Relaxed structures: SiO2

Hydrostatic pressure was applied to SiO2. The atoms and the lattice relaxed at each pressure.

SiO2 (C2221), at 2 GPa, relaxed in r2SCAN (VASP):
{"group": "C222_1", "cell": {"a": 4.745, "b": 8.717, "c": 7.954}, "sites": [["O", "4a", 0.2467, 0, 0.5], ["O", "4b", 0, 0.1469, 0.75], ["O", "8c", 0.1272, 0.2135, 0.063], ["Si", "8c", 0.122, 0.1621, 0.5635]]}

SiO2 (C2221), at 2 GPa, relaxed in PBEsol (VASP):
{"group": "C222_1", "cell": {"a": 4.773, "b": 8.739, "c": 8.01}, "sites": [["O", "4a", 0.2452, 0, 0.5], ["O", "4b", 0, 0.1469, 0.75], ["O", "8c", 0.1309, 0.2125, 0.0627], ["Si", "8c", 0.1191, 0.1622, 0.5633]]}

SiO2 (C2221), at 2 GPa, relaxed in LDA (GPAW):
{"group": "C222_1", "cell": {"a": 4.672, "b": 8.678, "c": 7.882}, "sites": [["O", "4a", 0.2283, 0.5, 0], ["O", "4b", 0, 0.1428, 0.75], ["O", "8c", 0.1151, 0.2104, 0.0693], ["Si", "8c", 0.1338, 0.1613, 0.5636]]}

SiO2 (C2221), at 4 GPa, relaxed in r2SCAN (VASP):
{"group": "C222_1", "cell": {"a": 4.611, "b": 8.611, "c": 7.816}, "sites": [["O", "4a", 0.219, 0.5, 0], ["O", "4b", 0, 0.1408, 0.75], ["O", "8c", 0.1136, 0.2085, 0.0697], ["Si", "8c", 0.1377, 0.1606, 0.5641]]}

SiO2 (C2221), at 4 GPa, relaxed in PBEsol (VASP):
{"group": "C222_1", "cell": {"a": 4.62, "b": 8.623, "c": 7.845}, "sites": [["O", "4a", 0.2154, 0.5, 0], ["O", "4b", 0, 0.1399, 0.75], ["O", "8c", 0.1141, 0.2073, 0.0709], ["Si", "8c", 0.1378, 0.1606, 0.5639]]}

SiO2 (C2221), at 4 GPa, relaxed in LDA (GPAW):
{"group": "C222_1", "cell": {"a": 4.533, "b": 8.566, "c": 7.756}, "sites": [["O", "4a", 0.1947, 0.5, 0], ["O", "4b", 0, 0.136, 0.75], ["O", "8c", 0.1036, 0.2052, 0.0753], ["Si", "8c", 0.1484, 0.1597, 0.5644]]}

SiO2 (C2221), at 6 GPa, relaxed in r2SCAN (VASP):
{"group": "C222_1", "cell": {"a": 4.508, "b": 8.528, "c": 7.722}, "sites": [["O", "4a", 0.1949, 0.5, 0], ["O", "4b", 0, 0.1361, 0.75], ["O", "8c", 0.1052, 0.2049, 0.074], ["Si", "8c", 0.1483, 0.1595, 0.5647]]}

SiO2 (C2221), at 6 GPa, relaxed in PBEsol (VASP):
{"group": "C222_1", "cell": {"a": 4.506, "b": 8.528, "c": 7.746}, "sites": [["O", "4a", 0.1893, 0.5, 0], ["O", "4b", 0, 0.1346, 0.75], ["O", "8c", 0.1051, 0.2031, 0.0757], ["Si", "8c", 0.1493, 0.1593, 0.5646]]}

SiO2 (C2221), at 6 GPa, relaxed in LDA (GPAW):
{"group": "C222_1", "cell": {"a": 4.427, "b": 8.483, "c": 7.672}, "sites": [["O", "4a", 0.171, 0.5, 0], ["O", "4b", 0, 0.1308, 0.75], ["O", "8c", 0.0962, 0.2016, 0.079], ["Si", "8c", 0.1585, 0.1584, 0.5652]]}
